Relaxed structures: Ru2PSb

The amount of Se in Ru2PSb was varied, by putting it in place of one P atom in cells of 32 and 16 atoms. In each cell the atoms and the lattice relaxed.

Se substituting for P in Ru2PSb (Pmn21), 12.5% Se, relaxed in PBE:
32
Lattice="-6.4427 0.014 -6.2888 6.4427 0.014 -6.2888 0 -6.3909 6.3027" pbc="T T T"
Sb 0 -0.135 -9.865
Ru -3.132 -1.765 -7.576
Ru 0 -1.772 -7.64
Ru 3.132 -1.765 -7.576
Se 0 -3.486 -5.777
Ru -4.881 -1.887 -5.018
Ru 4.881 -1.887 -5.018
Ru -1.832 -1.799 -4.991
Ru 1.832 -1.799 -4.991
Ru -1.8 -4.556 -4.343
Ru 1.8 -4.556 -4.343
Sb 0 -0.349 -3.596
Sb -3.241 -0.238 -3.49
Sb 3.241 -0.238 -3.49
P -4.873 -2.859 -2.77
P 4.873 -2.859 -2.77
P -1.673 -2.807 -2.701
P 1.673 -2.807 -2.701
Ru 0 -4.441 -1.897
Ru -3.342 -4.512 -1.841
Ru 3.342 -4.512 -1.841
Ru 0 -1.746 -1.306
Sb -4.804 -6.158 -0.352
Sb 4.804 -6.158 -0.352
Sb -1.589 -6.112 -0.43
Sb 1.589 -6.112 -0.43
P -3.168 -3.55 0.402
P 0 -3.524 0.365
P 3.168 -3.55 0.402
Ru -1.538 -4.646 1.852
Ru 1.538 -4.646 1.852
Ru 0 -4.609 4.408

Se substituting for P in Ru2PSb (Pmn21), 25% Se, relaxed in PBE:
16
Lattice="6.9689 0 0 0 -5.9278 0.1986 -3.4845 0.2055 -6.4711" pbc="T T T"
P 0 -3.085 -5.928
Se 3.484 -2.969 -5.773
Ru -1.518 -1.427 -5.331
Ru 1.518 -1.427 -5.331
Ru -1.581 -4.147 -4.269
Ru 1.581 -4.147 -4.269
Sb 3.484 -0.258 -3.814
Sb 0 -0.238 -3.609
P 1.709 -2.647 -2.521
P 5.26 -2.647 -2.521
Ru 3.484 -4.258 -1.755
Ru 0 -4.236 -1.665
Ru 3.484 -1.573 -1.476
Ru 0 -1.537 -1.337
Sb 1.781 -5.592 -0.29
Sb 5.188 -5.592 -0.29
